Computed properties of TaCo4Al3 (I4/mmm)

The starting structure is a calculated one from the Alexandria database (agm005997187).

PBEsol: plane-wave DFT (VASP), gave the structure
r2SCAN+SOC: meta-GGA DFT (VASP), at the PBEsol geometry

Computing times, on virtual CPUs of a shared Intel Xeon server
Method | k-points | One run
PBEsol (VASP) | 9×9×9 | not given
r2SCAN+SOC (VASP) | 9×9×9 | not given
TM (VASP) | 9×9×9 | not given
r2SCAN+rVV10 (VASP) | 9×9×9 | not given
PBEsol+DMFT (w2dynamics) | 10×10×10 | 7.6 min on 8 CPUs
One run is the wall time to compute the 8-atom cell from scratch, at fixed geometry with those k-points, plus any analysis of its bands, orbitals and charges, which differs between methods. DMFT's k-points and times are for primitive cells, which can have fewer atoms, and one run covers its bands and all the iterations of its loop.

The anisotropy is the energy with the spins across an axis, as a mean over such directions, less that with them along it. Here that axis is the crystal's main axis of symmetry. It is the spin-orbit part alone, with no dipolar or shape energy, for a perfectly ordered crystal at 0 K, from the magnetic force theorem on a finer k-mesh than the one listed (in the first method, 16×16×16). In tests on 17 metals, PBEsol gave the measured sign for 16, but came within a factor of two for only 10. Bulk TaCo4Al3 was computed with parallel spins. At its relaxed geometry under PBEsol, the lower of two antiparallel starts ends within 15 meV per magnetic atom, so the true order is left open.

The crystal is tetragonal (I4/mmm). Its primitive cell in fractional coordinates:
a, b, c = 4.085, 4.085, 6.456 Å; α, β, γ = 108.44°, 71.56°, 90°
Al 0.5 0.5 0
Al 0.2524 0.7476 0.4952
Al 0.7476 0.2524 0.5048
Co 0.627 0.873 0.7461
Co 0.373 0.127 0.2539
Co 0.127 0.373 0.7461
Co 0.873 0.627 0.2539
Ta 0 0 0

Method | Formation energy (eV/atom) | Spin moment per atom (μB) | Volume per atom (Å³) | Magnetocrystalline anisotropy (positive for an easy axis), in meV/atom
PBEsol | −0.551 | 0.26 | 12.05 | 0.026
r2SCAN+SOC | n/a | 0.28 | n/a | n/a

It has no band gap in PBEsol, and the states at the Fermi level are mainly Co d. The force field EAM disagrees on the volume per atom, giving 13.61 Å³. Dynamical mean-field theory (PBEsol+DMFT in w2dynamics; U = 7.3 eV and J = 0.88 eV on Co d) describes the paramagnet at 600 K. Such results depend on U and J. The paramagnet is a Fermi liquid. It has a mass enhancement of 1.6 and no large unscreened d moment.

At 0 K, the machine-learned potential SevenNet-l3i5 finds no imaginary vibration in a supercell of 64 atoms.